Relaxed structures: SrCaGe

Films of SrCaGe with (100) faces were cut to different thicknesses. Each has the bulk's composition, and bare surfaces. Indices refer to the conventional cell of the ordered crystal (P4/nmm). The in-plane lattice was held at the bulk's, and all atoms relaxed.

The (100) surface of SrCaGe (P4/nmm), 7.3 Å film, relaxed in r2SCAN:
9
Lattice="4.9553 0 0 0 7.7211 0 0 0 17.8934" pbc="T T F"
Ca 0 7.211 5.921
Ge 2.478 6.007 6.686
Sr 2.478 2.963 6.848
Ca 2.478 0.134 8.947
Ge 0 1.955 8.947
Sr 0 5.208 8.947
Sr 2.478 2.963 11.045
Ge 2.478 6.007 11.207
Ca 0 7.211 11.972

The (100) surface of SrCaGe (P4/nmm), 7.3 Å film, relaxed in PBEsol:
9
Lattice="4.8966 0 0 0 7.6681 0 0 0 17.8934" pbc="T T F"
Ca 0 7.224 6.008
Ge 2.448 5.947 6.718
Sr 2.448 2.93 6.864
Ca 2.448 0.122 8.947
Ge 0 1.917 8.947
Sr 0 5.148 8.947
Sr 2.448 2.93 11.029
Ge 2.448 5.947 11.175
Ca 0 7.224 11.885

The (100) surface of SrCaGe (P4/nmm), 12.2 Å film, relaxed in r2SCAN:
15
Lattice="4.9553 0 0 0 7.7211 0 0 0 22.7869" pbc="T T F"
Ca 0 7.136 6.019
Ge 2.478 5.896 6.71
Sr 2.478 2.901 6.82
Ge 0 1.854 8.807
Ca 2.478 0.079 8.859
Sr 0 5.061 9.017
Ca 0 0.168 11.393
Sr 2.478 2.962 11.393
Ge 2.478 6.119 11.393
Sr 0 5.061 13.77
Ca 2.478 0.079 13.928
Ge 0 1.854 13.98
Sr 2.478 2.901 15.967
Ge 2.478 5.896 16.077
Ca 0 7.136 16.768

The (100) surface of SrCaGe (P4/nmm), 12.2 Å film, relaxed in PBEsol:
15
Lattice="4.8966 0 0 0 7.6681 0 0 0 22.7869" pbc="T T F"
Ca 0 7.143 6.118
Ge 2.448 5.844 6.764
Sr 2.448 2.876 6.863
Ge 0 1.834 8.819
Ca 2.448 0.072 8.893
Sr 0 5.019 9.044
Ca 0 0.16 11.393
Sr 2.448 2.933 11.393
Ge 2.448 6.056 11.393
Sr 0 5.019 13.743
Ca 2.448 0.072 13.894
Ge 0 1.834 13.968
Sr 2.448 2.876 15.924
Ge 2.448 5.844 16.023
Ca 0 7.143 16.669

The (100) surface of SrCaGe (P4/nmm), 17.1 Å film, relaxed in r2SCAN:
21
Lattice="4.9553 0 0 0 7.7211 0 0 0 27.6803" pbc="T T F"
Ca 0 7.1 6.042
Ge 2.478 5.83 6.711
Sr 2.478 2.833 6.768
Ge 0 1.777 8.728
Ca 2.478 0.026 8.846
Sr 0 4.98 8.98
Ca 0 0.131 11.336
Sr 2.478 2.955 11.402
Ge 2.478 6.09 11.417
Ca 2.478 0.134 13.84
Ge 0 1.904 13.84
Sr 0 5.06 13.84
Ca 0 0.131 16.345
Sr 2.478 2.955 16.279
Ge 2.478 6.09 16.263
Sr 0 4.98 18.7
Ca 2.478 0.026 18.834
Ge 0 1.777 18.952
Sr 2.478 2.833 20.913
Ge 2.478 5.83 20.969
Ca 0 7.1 21.638

The (100) surface of SrCaGe (P4/nmm), 17.1 Å film, relaxed in PBEsol:
21
Lattice="4.8966 0 0 0 7.6681 0 0 0 27.6803" pbc="T T F"
Ca 0 7.099 6.165
Sr 2.448 2.809 6.842
Ge 2.448 5.779 6.797
Ge 0 1.763 8.774
Ca 2.448 0.02 8.912
Sr 0 4.942 9.042
Ca 0 0.128 11.367
Sr 2.448 2.928 11.425
Ge 2.448 6.03 11.45
Ca 2.448 0.136 13.84
Ge 0 1.902 13.84
Sr 0 5.028 13.84
Ge 2.448 6.03 16.23
Ca 0 0.128 16.313
Sr 2.448 2.928 16.255
Sr 0 4.942 18.638
Ca 2.448 0.02 18.768
Ge 0 1.763 18.907
Sr 2.448 2.809 20.838
Ge 2.448 5.779 20.883
Ca 0 7.099 21.515

The (100) surface of SrCaGe (P4/nmm), 22.0 Å film, relaxed in r2SCAN:
27
Lattice="4.9553 0 0 0 7.7211 0 0 0 32.5737" pbc="T T F"
Ca 0 7.057 6.028
Sr 2.478 2.781 6.731
Ge 2.478 5.778 6.692
Ge 0 1.723 8.682
Ca 2.478 7.699 8.822
Sr 0 4.927 8.95
Ca 0 0.097 11.301
Sr 2.478 2.919 11.377
Ge 2.478 6.056 11.41
Ca 2.478 0.128 13.82
Ge 0 1.89 13.776
Sr 0 5.038 13.798
Ca 0 0.145 16.287
Sr 2.478 2.989 16.287
Ge 2.478 6.114 16.287
Ca 2.478 0.128 18.754
Ge 0 1.89 18.798
Sr 0 5.038 18.776
Sr 2.478 2.919 21.197
Ge 2.478 6.056 21.163
Ca 0 0.097 21.273
Sr 0 4.927 23.624
Ca 2.478 7.699 23.752
Ge 0 1.723 23.892
Sr 2.478 2.781 25.842
Ge 2.478 5.778 25.881
Ca 0 7.057 26.545

The (100) surface of SrCaGe (P4/nmm), 22.0 Å film, relaxed in PBEsol:
27
Lattice="4.8966 0 0 0 7.6681 0 0 0 32.5737" pbc="T T F"
Ca 0 7.054 6.18
Sr 2.448 2.758 6.837
Ge 2.448 5.728 6.809
Ge 0 1.712 8.761
Ca 2.448 7.641 8.919
Sr 0 4.89 9.045
Ca 0 0.094 11.364
Sr 2.448 2.892 11.43
Ge 2.448 5.997 11.474
Ge 0 1.889 13.807
Sr 0 5.007 13.832
Ca 2.448 0.128 13.851
Ca 0 0.141 16.287
Sr 2.448 2.96 16.287
Ge 2.448 6.054 16.287
Ca 2.448 0.128 18.723
Sr 0 5.007 18.742
Ge 0 1.889 18.767
Sr 2.448 2.892 21.144
Ge 2.448 5.997 21.1
Ca 0 0.094 21.21
Sr 0 4.89 23.529
Ca 2.448 7.641 23.655
Ge 0 1.712 23.813
Sr 2.448 2.758 25.737
Ge 2.448 5.728 25.764
Ca 0 7.054 26.394
